Relaxed structures: Ga7AlP6As2

In Ga7AlP6As2, one As atom in 4 was replaced by Si, Sn or Te. All runs used one cell of 32 atoms, in which the atoms and the lattice relaxed.

Ga7AlP6As2 (Cmm2), relaxed in r2SCAN:
{"group": "Cmm2", "cell": {"a": 7.794, "b": 7.794, "c": 11.004}, "sites": [["Al", "2b", 0, 0.5, 0.9978], ["As", "4d", 0.2498, 0.5, 0.3752], ["Ga", "2a", 0, 0, 0.5066], ["Ga", "2a", 0, 0, 0.9977], ["Ga", "2b", 0, 0.5, 0.5066], ["Ga", "4c", 0.25, 0.25, 0.2437], ["Ga", "4c", 0.25, 0.25, 0.752], ["P", "4d", 0.2499, 0, 0.8749], ["P", "4e", 0, 0.2498, 0.1208], ["P", "4e", 0, 0.2501, 0.6291]]}

Ga7AlP6As2 (Cmm2), relaxed in PBEsol:
{"group": "Cmm2", "cell": {"a": 7.78, "b": 7.781, "c": 10.975}, "sites": [["Al", "2b", 0, 0.5, 0.9977], ["As", "4d", 0.2498, 0.5, 0.3752], ["Ga", "2a", 0, 0, 0.5068], ["Ga", "2a", 0, 0, 0.9976], ["Ga", "2b", 0, 0.5, 0.5069], ["Ga", "4c", 0.25, 0.25, 0.2435], ["Ga", "4c", 0.25, 0.25, 0.752], ["P", "4d", 0.2496, 0, 0.8748], ["P", "4e", 0, 0.2495, 0.1207], ["P", "4e", 0, 0.2502, 0.6293]]}

Ga7AlP6As2 (Cmm2), relaxed in r2SCAN+rVV10:
{"group": "Cmm2", "cell": {"a": 7.772, "b": 7.772, "c": 10.971}, "sites": [["Al", "2a", 0, 0, 0.9978], ["As", "4d", 0.2498, 0, 0.3752], ["Ga", "2a", 0, 0, 0.5066], ["Ga", "2b", 0, 0.5, 0.5065], ["Ga", "2b", 0, 0.5, 0.9977], ["Ga", "4c", 0.25, 0.25, 0.2438], ["Ga", "4c", 0.25, 0.25, 0.7519], ["P", "4d", 0.2498, 0.5, 0.8748], ["P", "4e", 0, 0.2499, 0.6291], ["P", "4e", 0, 0.2503, 0.1209]]}

Si substituting for As in Ga7AlP6As2 (Cmm2), 1 in 4, spin-polarized, relaxed in r2SCAN:
32
Lattice="0 7.7483 -0.0002 -7.7529 0 0 3.8765 3.8739 11.1084" pbc="T T T"
P -5.826 3.877 1.336
P -1.927 3.877 1.336
P -5.821 7.743 1.336
P -1.932 7.743 1.336
Ga -5.767 1.936 2.694
Ga -1.985 1.936 2.694
Ga -5.814 5.81 2.709
Ga -1.939 5.81 2.709
Si -3.876 1.938 4.166
As 0 1.937 4.16
As -3.876 5.809 4.174
As 0 5.813 4.167
Ga -3.876 3.826 5.643
Ga 0 3.873 5.624
Ga -3.876 7.795 5.642
Ga 0 7.75 5.625
P -1.935 3.883 6.994
P 1.935 3.883 6.994
P -1.934 7.739 6.993
P 1.934 7.739 6.993
Ga -1.931 9.686 8.347
Ga 1.931 9.686 8.347
Ga -1.93 5.811 8.368
Ga 1.93 5.811 8.368
P -3.876 5.814 9.718
P 0 5.809 9.739
P -3.876 9.686 9.698
P 0 9.685 9.718
Al -3.876 3.868 11.072
Ga -3.876 7.758 11.069
Al 0 7.754 11.091
Ga 0 11.614 11.089

Si substituting for As in Ga7AlP6As2 (Cmm2), 1 in 4, spin-polarized, relaxed in PBEsol:
32
Lattice="0 7.7317 -0.0001 -7.736 0 0 3.868 3.8657 11.0838" pbc="T T T"
P -5.816 3.869 1.334
P -1.92 3.869 1.334
P -5.807 7.726 1.334
P -1.929 7.726 1.334
Ga -5.754 1.932 2.687
Ga -1.982 1.932 2.687
Ga -5.8 5.798 2.702
Ga -1.936 5.798 2.702
As 0 1.933 4.148
Si -3.868 1.934 4.158
As -3.868 5.796 4.168
As 0 5.801 4.158
Ga -3.868 3.816 5.631
Ga 0 3.864 5.613
Ga 0 7.735 5.614
Ga -3.868 7.779 5.63
P -1.931 3.876 6.979
P 1.931 3.876 6.979
P -1.929 7.722 6.978
P 1.929 7.722 6.978
Ga -1.926 9.665 8.327
Ga 1.926 9.665 8.327
Ga -1.925 5.799 8.351
Ga 1.925 5.799 8.351
P -3.868 5.803 9.695
P 0 5.795 9.719
P -3.868 9.664 9.672
P 0 9.666 9.695
Al -3.868 3.858 11.046
Ga -3.868 7.743 11.043
Al 0 7.739 11.068
Ga 0 11.588 11.065

Si substituting for As in Ga7AlP6As2 (Cmm2), 1 in 4, spin-polarized, relaxed in r2SCAN+rVV10:
32
Lattice="0 7.7258 -0.0002 -7.7305 0 0 3.8652 3.8626 11.0785" pbc="T T T"
P -5.81 3.866 1.334
P -1.92 3.866 1.334
P -5.804 7.72 1.333
P -1.927 7.72 1.333
Ga -5.751 1.931 2.687
Ga -1.979 1.931 2.687
Ga -5.797 5.793 2.703
Ga -1.934 5.793 2.703
As 0 1.931 4.148
Si -3.865 1.932 4.156
As -3.865 5.792 4.164
As 0 5.796 4.156
Ga -3.865 3.815 5.628
Ga 0 3.862 5.608
Ga 0 7.728 5.609
Ga -3.865 7.772 5.627
P -1.929 3.873 6.974
P 1.929 3.873 6.974
P -1.928 7.716 6.974
P 1.928 7.716 6.974
Ga -1.924 5.794 8.345
Ga 1.924 5.794 8.345
Ga -1.925 9.657 8.323
Ga 1.925 9.657 8.323
P -3.865 5.798 9.691
P 0 5.792 9.713
P -3.865 9.657 9.669
P 0 9.658 9.691
Al -3.865 3.856 11.041
Ga -3.865 7.736 11.039
Al 0 7.732 11.062
Ga 0 11.58 11.06

Sn substituting for As in Ga7AlP6As2 (Cmm2), 1 in 4, relaxed in r2SCAN:
32
Lattice="0 7.7851 -0.0006 -7.7928 0 0 3.8964 3.8917 11.1899" pbc="T T T"
P -5.88 3.924 1.312
P -1.913 3.924 1.312
P -5.875 7.747 1.312
P -1.918 7.747 1.312
Ga -5.911 1.944 2.602
Ga -1.882 1.944 2.602
Ga -5.856 5.836 2.732
Ga -1.937 5.836 2.732
Sn -3.896 1.947 4.194
As 0 1.945 4.191
As -3.896 5.837 4.202
As 0 5.84 4.197
Ga 0 3.903 5.662
Ga 0 7.775 5.662
Ga -3.896 3.957 5.796
Ga -3.896 7.72 5.795
P -1.915 3.926 7.078
P 1.915 3.926 7.078
P -1.914 7.752 7.078
P 1.914 7.752 7.078
Ga -1.929 9.732 8.397
Ga 1.929 9.732 8.397
Ga -1.91 5.839 8.477
Ga 1.91 5.839 8.477
P -3.896 9.735 9.712
P -3.896 5.844 9.79
P 0 9.729 9.788
P 0 5.836 9.87
Ga -3.896 7.827 11.103
Al -3.896 11.645 11.107
Al 0 7.803 11.185
Ga 0 11.655 11.181

Sn substituting for As in Ga7AlP6As2 (Cmm2), 1 in 4, relaxed in PBEsol:
32
Lattice="0 7.7691 -0.0006 -7.7732 0 0 3.8866 3.8836 11.1646" pbc="T T T"
P -5.869 3.917 1.31
P -1.904 3.917 1.31
P -5.86 7.729 1.309
P -1.914 7.729 1.309
Ga -5.896 1.939 2.592
Ga -1.878 1.939 2.592
Ga -5.841 5.824 2.726
Ga -1.933 5.824 2.726
Sn -3.887 1.944 4.187
As 0 1.941 4.182
As -3.887 5.824 4.194
As 0 5.829 4.188
Ga 0 3.895 5.65
Ga 0 7.76 5.651
Ga -3.887 3.95 5.785
Ga -3.887 7.703 5.783
P -1.909 3.92 7.063
P 1.909 3.92 7.063
P -1.908 7.734 7.063
P 1.908 7.734 7.063
Ga -1.922 9.712 8.374
Ga 1.922 9.712 8.374
Ga -1.903 5.827 8.461
Ga 1.903 5.827 8.461
P -3.887 9.715 9.682
P -3.887 5.835 9.767
P 0 9.71 9.764
P 0 5.822 9.853
Ga -3.887 7.814 11.074
Al -3.887 11.62 11.078
Al 0 7.788 11.163
Ga 0 11.628 11.157

Sn substituting for As in Ga7AlP6As2 (Cmm2), 1 in 4, relaxed in r2SCAN+rVV10:
32
Lattice="0 7.7592 -0.0006 -7.7703 0 0 3.8851 3.8787 11.1594" pbc="T T T"
P -5.865 3.912 1.31
P -1.905 3.912 1.31
P -5.858 7.72 1.309
P -1.912 7.72 1.309
Ga -5.895 1.937 2.596
Ga -1.876 1.937 2.596
Ga -5.839 5.816 2.726
Ga -1.931 5.816 2.726
Sn -3.885 1.941 4.182
As 0 1.938 4.18
As -3.885 5.817 4.19
As 0 5.821 4.186
Ga 0 3.89 5.645
Ga 0 7.75 5.645
Ga -3.885 3.945 5.782
Ga -3.885 7.693 5.781
P -1.909 3.914 7.058
P 1.909 3.914 7.058
P -1.907 7.725 7.057
P 1.907 7.725 7.057
Ga -1.922 9.699 8.372
Ga 1.922 9.699 8.372
Ga -1.903 5.82 8.455
Ga 1.903 5.82 8.455
P -3.885 9.703 9.681
P -3.885 5.825 9.762
P 0 5.816 9.845
P 0 9.697 9.761
Ga -3.885 7.802 11.072
Al -3.885 11.606 11.075
Al 0 7.778 11.157
Ga 0 11.614 11.153

Te substituting for As in Ga7AlP6As2 (Cmm2), 1 in 4, relaxed in r2SCAN:
32
Lattice="0 7.8857 0.002 -7.8634 0 0 3.9317 3.9456 10.997" pbc="T T T"
P -5.91 3.972 1.297
P -1.954 3.972 1.297
P -5.911 7.854 1.298
P -1.952 7.854 1.298
Ga -6.058 1.97 2.528
Ga -1.805 1.97 2.528
Ga -5.918 5.912 2.673
Ga -1.946 5.912 2.673
Te -3.932 1.979 4.127
As 0 1.971 4.146
As -3.932 5.914 4.107
As 0 5.917 4.127
Ga 0 3.964 5.574
Ga 0 7.866 5.576
Ga -3.932 4.109 5.718
Ga -3.932 7.728 5.717
P -1.94 3.959 6.955
P 1.94 3.959 6.955
P -1.932 7.873 6.956
P 1.932 7.873 6.956
Ga -1.947 5.917 8.313
Ga 1.947 5.917 8.313
Ga -1.958 9.858 8.274
Ga 1.958 9.858 8.274
P -3.932 5.918 9.627
P -3.932 9.866 9.589
P 0 9.856 9.624
P 0 5.918 9.661
Al -3.932 3.93 10.934
Ga -3.932 7.912 10.929
Ga 0 3.935 10.964
Al 0 7.895 10.969

Te substituting for As in Ga7AlP6As2 (Cmm2), 1 in 4, relaxed in PBEsol:
32
Lattice="0 7.8617 0.0001 -7.8578 0 0 3.9289 3.931 10.9682" pbc="T T T"
P -5.908 3.961 1.289
P -1.95 3.961 1.289
P -5.904 7.828 1.289
P -1.954 7.828 1.289
Ga -6.051 1.964 2.523
Ga -1.807 1.964 2.523
Ga -5.915 5.894 2.664
Ga -1.943 5.894 2.664
Te -3.929 1.973 4.116
As 0 1.963 4.138
As -3.929 5.895 4.091
As 0 5.898 4.114
Ga 0 3.951 5.563
Ga 0 7.839 5.564
Ga -3.929 4.094 5.706
Ga -3.929 7.707 5.704
P -1.938 3.944 6.938
P 1.938 3.944 6.938
P -1.929 7.848 6.938
P 1.929 7.848 6.938
Ga -1.945 5.897 8.292
Ga 1.945 5.897 8.292
Ga -1.957 9.826 8.255
Ga 1.957 9.826 8.255
P -3.929 5.899 9.596
P 0 5.895 9.632
P -3.929 9.831 9.56
P 0 9.825 9.595
Al -3.929 3.916 10.904
Ga 0 3.921 10.934
Ga -3.929 7.885 10.898
Al 0 7.868 10.938

Te substituting for As in Ga7AlP6As2 (Cmm2), 1 in 4, relaxed in r2SCAN+rVV10:
32
Lattice="0 7.903 -0.0021 -7.8069 0 0 3.9034 3.9486 10.9089" pbc="T T T"
P -5.867 3.981 1.294
P -1.939 3.981 1.294
P -5.866 7.868 1.293
P -1.941 7.868 1.293
Ga -6.022 1.973 2.497
Ga -1.785 1.973 2.497
Ga -5.873 5.924 2.643
Ga -1.934 5.924 2.643
Te -3.903 1.979 4.097
As 0 1.972 4.124
As -3.903 5.923 4.073
As 0 5.929 4.096
Ga 0 3.97 5.524
Ga 0 7.882 5.526
Ga -3.903 4.117 5.663
Ga -3.903 7.737 5.66
P -1.925 3.965 6.903
P 1.925 3.965 6.903
P -1.922 7.885 6.903
P 1.922 7.885 6.903
Ga -1.937 5.925 8.24
Ga 1.937 5.925 8.24
Ga -1.944 9.877 8.194
Ga 1.944 9.877 8.194
P -3.903 9.883 9.513
P 0 9.874 9.546
P -3.903 5.925 9.56
P 0 5.926 9.588
Al -3.903 3.934 10.845
Ga -3.903 7.924 10.835
Ga 0 3.937 10.871
Al 0 7.912 10.876
